Relaxed structures: Ga5Al2P3Sb4

Hydrostatic pressure was applied to Ga5Al2P3Sb4. The atoms and the lattice relaxed at each pressure.

Ga5Al2P3Sb4 (R3m), relaxed in GAM (VASP):
{"group": "R3m", "cell": {"a": 4.215, "c": 72.423}, "sites": [["Al", "3a", 0, 0, 0.8624], ["Al", "3a", 0, 0, 0.9988], ["Ga", "3a", 0, 0, 0.1444], ["Ga", "3a", 0, 0, 0.2895], ["Ga", "3a", 0, 0, 0.4262], ["Ga", "3a", 0, 0, 0.5715], ["Ga", "3a", 0, 0, 0.708], ["P", "3a", 0, 0, 0.0315], ["P", "3a", 0, 0, 0.3227], ["P", "3a", 0, 0, 0.895], ["Sb", "3a", 0, 0, 0.1817], ["Sb", "3a", 0, 0, 0.4637], ["Sb", "3a", 0, 0, 0.6089], ["Sb", "3a", 0, 0, 0.7456]]}

Ga5Al2P3Sb4 (R3m), relaxed in r2SCAN+SOC (our DFT code):
{"group": "R3m", "cell": {"a": 4.142, "c": 71.07}, "sites": [["Al", "3a", 0, 0, 0.8619], ["Al", "3a", 0, 0, 0.9989], ["Ga", "3a", 0, 0, 0.1439], ["Ga", "3a", 0, 0, 0.2894], ["Ga", "3a", 0, 0, 0.4264], ["Ga", "3a", 0, 0, 0.5716], ["Ga", "3a", 0, 0, 0.7086], ["P", "3a", 0, 0, 0.0322], ["P", "3a", 0, 0, 0.3227], ["P", "3a", 0, 0, 0.8952], ["Sb", "3a", 0, 0, 0.1809], ["Sb", "3a", 0, 0, 0.4634], ["Sb", "3a", 0, 0, 0.6089], ["Sb", "3a", 0, 0, 0.746]]}

Ga5Al2P3Sb4 (R3m), relaxed in HSE06 (our DFT code):
{"group": "R3m", "cell": {"a": 4.143, "c": 71.112}, "sites": [["Al", "3a", 0, 0, 0.0011], ["Al", "3a", 0, 0, 0.1384], ["Ga", "3a", 0, 0, 0.2911], ["Ga", "3a", 0, 0, 0.4284], ["Ga", "3a", 0, 0, 0.5735], ["Ga", "3a", 0, 0, 0.7106], ["Ga", "3a", 0, 0, 0.8562], ["P", "3a", 0, 0, 0.105], ["P", "3a", 0, 0, 0.6773], ["P", "3a", 0, 0, 0.9678], ["Sb", "3a", 0, 0, 0.2539], ["Sb", "3a", 0, 0, 0.3911], ["Sb", "3a", 0, 0, 0.5365], ["Sb", "3a", 0, 0, 0.8191]]}

Ga5Al2P3Sb4 (R3m), relaxed in PBE0 (our DFT code):
{"group": "R3m", "cell": {"a": 4.138, "c": 71.07}, "sites": [["Al", "3a", 0, 0, 0.0011], ["Al", "3a", 0, 0, 0.1383], ["Ga", "3a", 0, 0, 0.2911], ["Ga", "3a", 0, 0, 0.4284], ["Ga", "3a", 0, 0, 0.5735], ["Ga", "3a", 0, 0, 0.7106], ["Ga", "3a", 0, 0, 0.8562], ["P", "3a", 0, 0, 0.105], ["P", "3a", 0, 0, 0.6773], ["P", "3a", 0, 0, 0.9678], ["Sb", "3a", 0, 0, 0.2539], ["Sb", "3a", 0, 0, 0.3911], ["Sb", "3a", 0, 0, 0.5365], ["Sb", "3a", 0, 0, 0.8191]]}

Ga5Al2P3Sb4 (R3m), at 1.5 GPa, relaxed in r2SCAN (our DFT code):
{"group": "R3m", "cell": {"a": 4.11, "c": 70.574}, "sites": [["Al", "3a", 0, 0, 0.0012], ["Al", "3a", 0, 0, 0.1381], ["Ga", "3a", 0, 0, 0.2914], ["Ga", "3a", 0, 0, 0.4284], ["Ga", "3a", 0, 0, 0.5736], ["Ga", "3a", 0, 0, 0.7106], ["Ga", "3a", 0, 0, 0.8561], ["P", "3a", 0, 0, 0.1048], ["P", "3a", 0, 0, 0.6772], ["P", "3a", 0, 0, 0.9677], ["Sb", "3a", 0, 0, 0.2541], ["Sb", "3a", 0, 0, 0.3911], ["Sb", "3a", 0, 0, 0.5366], ["Sb", "3a", 0, 0, 0.8191]]}

Ga5Al2P3Sb4 (R3m), at 1.5 GPa, relaxed in PBEsol (our DFT code):
{"group": "R3m", "cell": {"a": 4.096, "c": 70.348}, "sites": [["Al", "3a", 0, 0, 0.0012], ["Al", "3a", 0, 0, 0.1379], ["Ga", "3a", 0, 0, 0.2917], ["Ga", "3a", 0, 0, 0.4284], ["Ga", "3a", 0, 0, 0.5737], ["Ga", "3a", 0, 0, 0.7105], ["Ga", "3a", 0, 0, 0.856], ["P", "3a", 0, 0, 0.1045], ["P", "3a", 0, 0, 0.6771], ["P", "3a", 0, 0, 0.9677], ["Sb", "3a", 0, 0, 0.2543], ["Sb", "3a", 0, 0, 0.3911], ["Sb", "3a", 0, 0, 0.5367], ["Sb", "3a", 0, 0, 0.8191]]}

Ga5Al2P3Sb4 (R3m), at 1.5 GPa, relaxed in GAM (VASP):
{"group": "R3m", "cell": {"a": 4.174, "c": 71.809}, "sites": [["Al", "3a", 0, 0, 0.8625], ["Al", "3a", 0, 0, 0.9988], ["Ga", "3a", 0, 0, 0.1444], ["Ga", "3a", 0, 0, 0.2896], ["Ga", "3a", 0, 0, 0.4262], ["Ga", "3a", 0, 0, 0.5716], ["Ga", "3a", 0, 0, 0.7079], ["P", "3a", 0, 0, 0.0316], ["P", "3a", 0, 0, 0.3228], ["P", "3a", 0, 0, 0.8951], ["Sb", "3a", 0, 0, 0.1816], ["Sb", "3a", 0, 0, 0.4635], ["Sb", "3a", 0, 0, 0.6089], ["Sb", "3a", 0, 0, 0.7455]]}

Ga5Al2P3Sb4 (R3m), at 1.5 GPa, relaxed in HSE06 (our DFT code):
{"group": "R3m", "cell": {"a": 4.112, "c": 70.632}, "sites": [["Al", "3a", 0, 0, 0.8617], ["Al", "3a", 0, 0, 0.9989], ["Ga", "3a", 0, 0, 0.1439], ["Ga", "3a", 0, 0, 0.2894], ["Ga", "3a", 0, 0, 0.4264], ["Ga", "3a", 0, 0, 0.5716], ["Ga", "3a", 0, 0, 0.7088], ["P", "3a", 0, 0, 0.0322], ["P", "3a", 0, 0, 0.3228], ["P", "3a", 0, 0, 0.8951], ["Sb", "3a", 0, 0, 0.1809], ["Sb", "3a", 0, 0, 0.4635], ["Sb", "3a", 0, 0, 0.6088], ["Sb", "3a", 0, 0, 0.746]]}

Ga5Al2P3Sb4 (R3m), at 1.5 GPa, relaxed in PBE0 (our DFT code):
{"group": "R3m", "cell": {"a": 4.108, "c": 70.595}, "sites": [["Al", "3a", 0, 0, 0.8617], ["Al", "3a", 0, 0, 0.9989], ["Ga", "3a", 0, 0, 0.1438], ["Ga", "3a", 0, 0, 0.2894], ["Ga", "3a", 0, 0, 0.4264], ["Ga", "3a", 0, 0, 0.5716], ["Ga", "3a", 0, 0, 0.7088], ["P", "3a", 0, 0, 0.0323], ["P", "3a", 0, 0, 0.3228], ["P", "3a", 0, 0, 0.8951], ["Sb", "3a", 0, 0, 0.1809], ["Sb", "3a", 0, 0, 0.4635], ["Sb", "3a", 0, 0, 0.6088], ["Sb", "3a", 0, 0, 0.746]]}

Ga5Al2P3Sb4 (R3m), at 3 GPa, relaxed in r2SCAN (our DFT code):
{"group": "R3m", "cell": {"a": 4.082, "c": 70.128}, "sites": [["Al", "3a", 0, 0, 0.0012], ["Al", "3a", 0, 0, 0.1381], ["Ga", "3a", 0, 0, 0.2914], ["Ga", "3a", 0, 0, 0.4284], ["Ga", "3a", 0, 0, 0.5736], ["Ga", "3a", 0, 0, 0.7105], ["Ga", "3a", 0, 0, 0.8561], ["P", "3a", 0, 0, 0.1047], ["P", "3a", 0, 0, 0.6772], ["P", "3a", 0, 0, 0.9677], ["Sb", "3a", 0, 0, 0.2541], ["Sb", "3a", 0, 0, 0.3912], ["Sb", "3a", 0, 0, 0.5366], ["Sb", "3a", 0, 0, 0.8192]]}

Ga5Al2P3Sb4 (R3m), at 3 GPa, relaxed in PBEsol (our DFT code):
{"group": "R3m", "cell": {"a": 4.067, "c": 69.887}, "sites": [["Al", "3a", 0, 0, 0.0012], ["Al", "3a", 0, 0, 0.1378], ["Ga", "3a", 0, 0, 0.2918], ["Ga", "3a", 0, 0, 0.4284], ["Ga", "3a", 0, 0, 0.5738], ["Ga", "3a", 0, 0, 0.7105], ["Ga", "3a", 0, 0, 0.856], ["P", "3a", 0, 0, 0.1044], ["P", "3a", 0, 0, 0.677], ["P", "3a", 0, 0, 0.9676], ["Sb", "3a", 0, 0, 0.2544], ["Sb", "3a", 0, 0, 0.3912], ["Sb", "3a", 0, 0, 0.5368], ["Sb", "3a", 0, 0, 0.8191]]}

Ga5Al2P3Sb4 (R3m), at 3 GPa, relaxed in GAM (VASP):
{"group": "R3m", "cell": {"a": 4.139, "c": 71.26}, "sites": [["Al", "3a", 0, 0, 0.8625], ["Al", "3a", 0, 0, 0.9988], ["Ga", "3a", 0, 0, 0.1443], ["Ga", "3a", 0, 0, 0.2899], ["Ga", "3a", 0, 0, 0.4261], ["Ga", "3a", 0, 0, 0.5716], ["Ga", "3a", 0, 0, 0.7078], ["P", "3a", 0, 0, 0.0317], ["P", "3a", 0, 0, 0.323], ["P", "3a", 0, 0, 0.8952], ["Sb", "3a", 0, 0, 0.1814], ["Sb", "3a", 0, 0, 0.4634], ["Sb", "3a", 0, 0, 0.609], ["Sb", "3a", 0, 0, 0.7454]]}

Ga5Al2P3Sb4 (R3m), at 3 GPa, relaxed in HSE06 (our DFT code):
{"group": "R3m", "cell": {"a": 4.083, "c": 70.192}, "sites": [["Al", "3a", 0, 0, 0.8618], ["Al", "3a", 0, 0, 0.9988], ["Ga", "3a", 0, 0, 0.1439], ["Ga", "3a", 0, 0, 0.2895], ["Ga", "3a", 0, 0, 0.4264], ["Ga", "3a", 0, 0, 0.5716], ["Ga", "3a", 0, 0, 0.7087], ["P", "3a", 0, 0, 0.0323], ["P", "3a", 0, 0, 0.3229], ["P", "3a", 0, 0, 0.8952], ["Sb", "3a", 0, 0, 0.1809], ["Sb", "3a", 0, 0, 0.4634], ["Sb", "3a", 0, 0, 0.6088], ["Sb", "3a", 0, 0, 0.7459]]}

Ga5Al2P3Sb4 (R3m), at 3 GPa, relaxed in PBE0 (our DFT code):
{"group": "R3m", "cell": {"a": 4.08, "c": 70.164}, "sites": [["Al", "3a", 0, 0, 0.0012], ["Al", "3a", 0, 0, 0.1382], ["Ga", "3a", 0, 0, 0.2913], ["Ga", "3a", 0, 0, 0.4284], ["Ga", "3a", 0, 0, 0.5736], ["Ga", "3a", 0, 0, 0.7105], ["Ga", "3a", 0, 0, 0.8561], ["P", "3a", 0, 0, 0.1048], ["P", "3a", 0, 0, 0.6771], ["P", "3a", 0, 0, 0.9677], ["Sb", "3a", 0, 0, 0.2541], ["Sb", "3a", 0, 0, 0.3912], ["Sb", "3a", 0, 0, 0.5366], ["Sb", "3a", 0, 0, 0.8192]]}

Ga5Al2P3Sb4 (R3m), at 4.5 GPa, relaxed in r2SCAN (our DFT code):
{"group": "R3m", "cell": {"a": 4.056, "c": 69.719}, "sites": [["Al", "3a", 0, 0, 0.0012], ["Al", "3a", 0, 0, 0.138], ["Ga", "3a", 0, 0, 0.2915], ["Ga", "3a", 0, 0, 0.4284], ["Ga", "3a", 0, 0, 0.5736], ["Ga", "3a", 0, 0, 0.7105], ["Ga", "3a", 0, 0, 0.8561], ["P", "3a", 0, 0, 0.1046], ["P", "3a", 0, 0, 0.6771], ["P", "3a", 0, 0, 0.9677], ["Sb", "3a", 0, 0, 0.2542], ["Sb", "3a", 0, 0, 0.3912], ["Sb", "3a", 0, 0, 0.5367], ["Sb", "3a", 0, 0, 0.8192]]}

Ga5Al2P3Sb4 (R3m), at 4.5 GPa, relaxed in PBEsol (our DFT code):
{"group": "R3m", "cell": {"a": 4.04, "c": 69.466}, "sites": [["Al", "3a", 0, 0, 0.0012], ["Al", "3a", 0, 0, 0.1378], ["Ga", "3a", 0, 0, 0.2918], ["Ga", "3a", 0, 0, 0.4284], ["Ga", "3a", 0, 0, 0.5738], ["Ga", "3a", 0, 0, 0.7104], ["Ga", "3a", 0, 0, 0.856], ["P", "3a", 0, 0, 0.1043], ["P", "3a", 0, 0, 0.677], ["P", "3a", 0, 0, 0.9676], ["Sb", "3a", 0, 0, 0.2545], ["Sb", "3a", 0, 0, 0.3912], ["Sb", "3a", 0, 0, 0.5368], ["Sb", "3a", 0, 0, 0.8192]]}

Ga5Al2P3Sb4 (R3m), at 4.5 GPa, relaxed in GAM (VASP):
{"group": "R3m", "cell": {"a": 4.107, "c": 70.775}, "sites": [["Al", "3a", 0, 0, 0.8625], ["Al", "3a", 0, 0, 0.9988], ["Ga", "3a", 0, 0, 0.1442], ["Ga", "3a", 0, 0, 0.29], ["Ga", "3a", 0, 0, 0.4261], ["Ga", "3a", 0, 0, 0.5716], ["Ga", "3a", 0, 0, 0.7078], ["P", "3a", 0, 0, 0.0317], ["P", "3a", 0, 0, 0.3232], ["P", "3a", 0, 0, 0.8953], ["Sb", "3a", 0, 0, 0.1814], ["Sb", "3a", 0, 0, 0.4633], ["Sb", "3a", 0, 0, 0.609], ["Sb", "3a", 0, 0, 0.7452]]}

Ga5Al2P3Sb4 (R3m), at 4.5 GPa, relaxed in HSE06 (our DFT code):
{"group": "R3m", "cell": {"a": 4.057, "c": 69.787}, "sites": [["Al", "3a", 0, 0, 0.8619], ["Al", "3a", 0, 0, 0.9988], ["Ga", "3a", 0, 0, 0.1439], ["Ga", "3a", 0, 0, 0.2895], ["Ga", "3a", 0, 0, 0.4264], ["Ga", "3a", 0, 0, 0.5716], ["Ga", "3a", 0, 0, 0.7086], ["P", "3a", 0, 0, 0.0323], ["P", "3a", 0, 0, 0.3229], ["P", "3a", 0, 0, 0.8953], ["Sb", "3a", 0, 0, 0.1808], ["Sb", "3a", 0, 0, 0.4634], ["Sb", "3a", 0, 0, 0.6088], ["Sb", "3a", 0, 0, 0.7458]]}

Ga5Al2P3Sb4 (R3m), at 4.5 GPa, relaxed in PBE0 (our DFT code):
{"group": "R3m", "cell": {"a": 4.054, "c": 69.765}, "sites": [["Al", "3a", 0, 0, 0.8619], ["Al", "3a", 0, 0, 0.9988], ["Ga", "3a", 0, 0, 0.1439], ["Ga", "3a", 0, 0, 0.2895], ["Ga", "3a", 0, 0, 0.4264], ["Ga", "3a", 0, 0, 0.5716], ["Ga", "3a", 0, 0, 0.7087], ["P", "3a", 0, 0, 0.0323], ["P", "3a", 0, 0, 0.3229], ["P", "3a", 0, 0, 0.8953], ["Sb", "3a", 0, 0, 0.1808], ["Sb", "3a", 0, 0, 0.4634], ["Sb", "3a", 0, 0, 0.6088], ["Sb", "3a", 0, 0, 0.7458]]}

Ga5Al2P3Sb4 (R3m), at 6 GPa, relaxed in r2SCAN (our DFT code):
{"group": "R3m", "cell": {"a": 4.031, "c": 69.343}, "sites": [["Al", "3a", 0, 0, 0.0012], ["Al", "3a", 0, 0, 0.138], ["Ga", "3a", 0, 0, 0.2915], ["Ga", "3a", 0, 0, 0.4284], ["Ga", "3a", 0, 0, 0.5736], ["Ga", "3a", 0, 0, 0.7105], ["Ga", "3a", 0, 0, 0.8561], ["P", "3a", 0, 0, 0.1046], ["P", "3a", 0, 0, 0.677], ["P", "3a", 0, 0, 0.9677], ["Sb", "3a", 0, 0, 0.2543], ["Sb", "3a", 0, 0, 0.3912], ["Sb", "3a", 0, 0, 0.5367], ["Sb", "3a", 0, 0, 0.8192]]}

Ga5Al2P3Sb4 (R3m), at 6 GPa, relaxed in PBEsol (our DFT code):
{"group": "R3m", "cell": {"a": 4.016, "c": 69.078}, "sites": [["Al", "3a", 0, 0, 0.8623], ["Al", "3a", 0, 0, 0.9988], ["Ga", "3a", 0, 0, 0.144], ["Ga", "3a", 0, 0, 0.2897], ["Ga", "3a", 0, 0, 0.4262], ["Ga", "3a", 0, 0, 0.5716], ["Ga", "3a", 0, 0, 0.7081], ["P", "3a", 0, 0, 0.0324], ["P", "3a", 0, 0, 0.3231], ["P", "3a", 0, 0, 0.8958], ["Sb", "3a", 0, 0, 0.1808], ["Sb", "3a", 0, 0, 0.4631], ["Sb", "3a", 0, 0, 0.6088], ["Sb", "3a", 0, 0, 0.7454]]}

Ga5Al2P3Sb4 (R3m), at 6 GPa, relaxed in GAM (VASP):
{"group": "R3m", "cell": {"a": 4.078, "c": 70.34}, "sites": [["Al", "3a", 0, 0, 0.0012], ["Al", "3a", 0, 0, 0.1374], ["Ga", "3a", 0, 0, 0.2923], ["Ga", "3a", 0, 0, 0.4284], ["Ga", "3a", 0, 0, 0.574], ["Ga", "3a", 0, 0, 0.71], ["Ga", "3a", 0, 0, 0.8558], ["P", "3a", 0, 0, 0.1046], ["P", "3a", 0, 0, 0.6768], ["P", "3a", 0, 0, 0.9683], ["Sb", "3a", 0, 0, 0.2548], ["Sb", "3a", 0, 0, 0.391], ["Sb", "3a", 0, 0, 0.5368], ["Sb", "3a", 0, 0, 0.8187]]}

Ga5Al2P3Sb4 (R3m), at 6 GPa, relaxed in r2SCAN+SOC (our DFT code):
{"group": "R3m", "cell": {"a": 4.031, "c": 69.34}, "sites": [["Al", "3a", 0, 0, 0.8621], ["Al", "3a", 0, 0, 0.9988], ["Ga", "3a", 0, 0, 0.144], ["Ga", "3a", 0, 0, 0.2895], ["Ga", "3a", 0, 0, 0.4263], ["Ga", "3a", 0, 0, 0.5716], ["Ga", "3a", 0, 0, 0.7084], ["P", "3a", 0, 0, 0.0323], ["P", "3a", 0, 0, 0.323], ["P", "3a", 0, 0, 0.8955], ["Sb", "3a", 0, 0, 0.1808], ["Sb", "3a", 0, 0, 0.4633], ["Sb", "3a", 0, 0, 0.6088], ["Sb", "3a", 0, 0, 0.7457]]}

Ga5Al2P3Sb4 (R3m), at 6 GPa, relaxed in HSE06 (our DFT code):
{"group": "R3m", "cell": {"a": 4.033, "c": 69.412}, "sites": [["Al", "3a", 0, 0, 0.8619], ["Al", "3a", 0, 0, 0.9988], ["Ga", "3a", 0, 0, 0.1439], ["Ga", "3a", 0, 0, 0.2896], ["Ga", "3a", 0, 0, 0.4264], ["Ga", "3a", 0, 0, 0.5716], ["Ga", "3a", 0, 0, 0.7086], ["P", "3a", 0, 0, 0.0323], ["P", "3a", 0, 0, 0.323], ["P", "3a", 0, 0, 0.8953], ["Sb", "3a", 0, 0, 0.1808], ["Sb", "3a", 0, 0, 0.4633], ["Sb", "3a", 0, 0, 0.6088], ["Sb", "3a", 0, 0, 0.7458]]}

Ga5Al2P3Sb4 (R3m), at 6 GPa, relaxed in PBE0 (our DFT code):
{"group": "R3m", "cell": {"a": 4.03, "c": 69.395}, "sites": [["Al", "3a", 0, 0, 0.0012], ["Al", "3a", 0, 0, 0.1381], ["Ga", "3a", 0, 0, 0.2914], ["Ga", "3a", 0, 0, 0.4284], ["Ga", "3a", 0, 0, 0.5736], ["Ga", "3a", 0, 0, 0.7104], ["Ga", "3a", 0, 0, 0.8561], ["P", "3a", 0, 0, 0.1047], ["P", "3a", 0, 0, 0.677], ["P", "3a", 0, 0, 0.9677], ["Sb", "3a", 0, 0, 0.2542], ["Sb", "3a", 0, 0, 0.3912], ["Sb", "3a", 0, 0, 0.5367], ["Sb", "3a", 0, 0, 0.8192]]}
